Relaxed structures: TiMoC

The outermost plane of Ti on both faces of a (11-20) film of TiMoC was replaced by Al, Zr or Hf. The film has 15 atoms in its cell. They relaxed, at the in-plane lattice that an earlier step gave it.

A (11-20) film of TiMoC, about 8 Å thick, relaxed in PBEsol:
15
Lattice="5.0384 -0.0004 0 -1.8076 4.9051 0 0 0 19.0359" pbc="T T F"
C 2.601 0.005 6.542
Ti 0.908 1.109 6.473
Mo 2.522 3.938 6.869
C 1.562 2.405 7.916
Mo 3.261 1.227 8.032
Ti -0.123 3.634 7.979
Ti 0.775 1.174 9.518
Mo 2.279 3.651 9.518
C 0.62 4.875 9.518
Mo 3.261 1.227 11.004
C 1.562 2.405 11.12
Ti -0.123 3.634 11.057
Mo 2.522 3.938 12.167
C 2.601 0.005 12.493
Ti 0.908 1.109 12.563

A (11-20) film of TiMoC, about 8 Å thick, with Al for the outermost Ti, relaxed in PBEsol:
15
Lattice="5.0384 -0.0004 0 -1.8076 4.9051 0 0 0 19.0901" pbc="T T F"
C 0.717 4.843 6.533
Al 0.81 1.131 6.716
Mo 2.356 3.825 6.696
Mo 3.305 1.195 7.996
C 1.672 2.475 8.009
Ti -0.075 3.626 8.033
C 2.504 0.029 9.545
Ti 0.848 1.291 9.545
Mo 2.406 3.73 9.545
Mo 3.305 1.195 11.095
C 1.672 2.475 11.081
Ti -0.075 3.626 11.057
Al 0.81 1.131 12.374
Mo 2.356 3.825 12.394
C 0.717 4.843 12.557

A (11-20) film of TiMoC, about 8 Å thick, with Zr for the outermost Ti, relaxed in PBEsol:
15
Lattice="5.0384 -0.0004 0 -1.8076 4.9051 0 0 0 19.0901" pbc="T T F"
Zr 0.898 1.191 6.27
C 2.669 0.003 6.534
Mo 2.518 3.862 6.865
C 1.542 2.397 7.975
Ti -0.128 3.641 7.996
Mo 3.244 1.228 8.082
Ti 0.758 1.174 9.545
Mo 2.283 3.655 9.545
C 0.606 4.86 9.545
Mo 3.244 1.228 11.008
C 1.542 2.397 11.116
Ti -0.128 3.641 11.094
Mo 2.518 3.862 12.225
C 2.669 0.003 12.556
Zr 0.898 1.191 12.82

A (11-20) film of TiMoC, about 8 Å thick, with Hf for the outermost Ti, relaxed in PBEsol:
15
Lattice="5.0384 -0.0004 0 -1.8076 4.9051 0 0 0 19.0901" pbc="T T F"
Hf 0.888 1.189 6.32
C 0.839 4.904 6.538
Mo 2.505 3.865 6.849
C 1.556 2.401 7.981
Ti -0.126 3.641 7.997
Mo 3.258 1.223 8.073
Ti 0.77 1.181 9.545
Mo 2.292 3.655 9.545
C 0.618 4.863 9.545
Mo 3.258 1.223 11.017
C 1.556 2.401 11.109
Ti -0.126 3.641 11.093
Mo 2.505 3.865 12.241
C 0.839 4.904 12.552
Hf 0.888 1.189 12.77
